Magnetic moments of Li3MgV8O16 (Cm)

The starting structure is Materials Project mp-771733.

Method
VASP relaxed the atoms and the lattice in PBE+U, with PBE PAW potentials (Li_sv, O, Mg, V_pv), a 520 eV cutoff, Gaussian smearing of 0.05 eV, U = 3.25 eV on V d and 5×5×2 k-points along the computed cell's own vectors. r2SCAN was run once at that geometry, with no U, from the same starting spins. The spins are collinear and spin–orbit coupling is left out, so no moment has an orbital part. An atom's moment is the part within a sphere round it, so the atoms' moments needn't add up to the cell's. In a test, such moments on V to Ni lay typically 0.2 to 0.4 μB from measured ordered moments. In a test, a search of spin orders like the one below ended with antiparallel spins for three in four known antiferromagnets, and with parallel ones for seven in eight ferromagnets.

Computing times, on virtual CPUs of a shared Intel Xeon server
Method | k-points | Work | Runs | Total CPU time
PBE+U (VASP) | 5×5×2 | 1 cell of 28 atoms, relaxed | 5 | 5.4 h
r2SCAN (VASP) | 5×5×2 | 1 cell of 28 atoms, fixed geometry | 1 | 1.9 h
A total includes any relaxation, mostly from another method's geometry, and further runs for band edges, spin states, other properties or references, whose cells and meshes can differ.

The PBE+U formation energy is against the pure elements, each relaxed by the same method but with no U on V. It includes the fitted corrections of Wang et al. (2021) that the Materials Project uses: −0.687 eV for each O and −1.700 eV for each V. In a test on known compounds, such values lay typically 0.05 eV per atom from measured enthalpies, and over 0.18 in one case of ten. It doesn't show whether the crystal is stable against other compounds.

Results
Net spin moment of the 28-atom cell: PBE+U gives 13.00 μB, r2SCAN gives 13.00 μB
Formation energy: PBE+U gives −2.552 eV/atom
Volume: PBE+U gives 10.93 Å³ per atom

In PBE+U the state given has parallel spins, and a gap at the computed k-points. Its spins started with sizes of 3 μB on V. The crystal was first relaxed from a start with parallel spins, and two other patterns of signs were then tried at that geometry. The first state is the one given. The nearest other had antiparallel spins that don't cancel, with a net moment of 7.00 μB for this cell, and lay 3 meV per atom of V above it. So small a difference leaves the true order open. The relaxation kept the symmetry of the atoms and their starting spins. Any distortions of under 0.02 Å were then averaged out.

Structure
The crystal is monoclinic, Cm (No. 8), with a = 10.344 Å, b = 6.042 Å, c = 10.307 Å, β = 108.2°. These and the sites are of the conventional cell, and the computed one has 28 atoms.

Element | Site | Position | Spin moment in PBE+U (μB) | Spin moment in r2SCAN (μB)
Li | 2a | 0.9986, 0, 0.9971 | 0.00 | 0.00
Li | 2a | 0.6277, 0, 0.8783 | 0.00 | 0.00
Li | 2a | 0.1260, 0, 0.3703 | 0.00 | 0.00
O | 4b | 0.1913, 0.2217, 0.8154 | 0.00 | 0.00
O | 2a | 0.4210, 0, 0.8213 | −0.03 | −0.03
O | 2a | 0.1954, 0, 0.5826 | −0.03 | −0.05
O | 2a | 0.9260, 0, 0.7951 | −0.02 | −0.03
O | 4b | 0.4325, 0.2644, 0.5666 | −0.01 | −0.01
O | 2a | 0.6968, 0, 0.5662 | −0.01 | −0.01
O | 2a | 0.9208, 0, 0.2926 | 0.00 | 0.01
O | 4b | 0.1962, 0.2669, 0.2939 | −0.04 | −0.04
O | 2a | 0.7043, 0, 0.0772 | 0.01 | 0.03
O | 4b | 0.4291, 0.2244, 0.0719 | −0.03 | −0.03
O | 2a | 0.4291, 0, 0.3009 | −0.01 | −0.01
O | 2a | 0.2109, 0, 0.0682 | −0.02 | −0.02
Mg | 2a | 0.8152, 0, 0.4369 | 0.00 | 0.00
V | 4b | 0.3096, 0.2499, 0.6922 | 1.87 | 1.78
V | 2a | 0.3094, 0, 0.9341 | 1.08 | 1.21
V | 2a | 0.4997, 0, 0.5031 | 1.94 | 1.89
V | 2a | 0.0612, 0, 0.6896 | 1.89 | 1.79
V | 4b | 0.3125, 0.2575, 0.1859 | 1.07 | 1.14
V | 2a | 0.5651, 0, 0.1846 | 1.85 | 1.69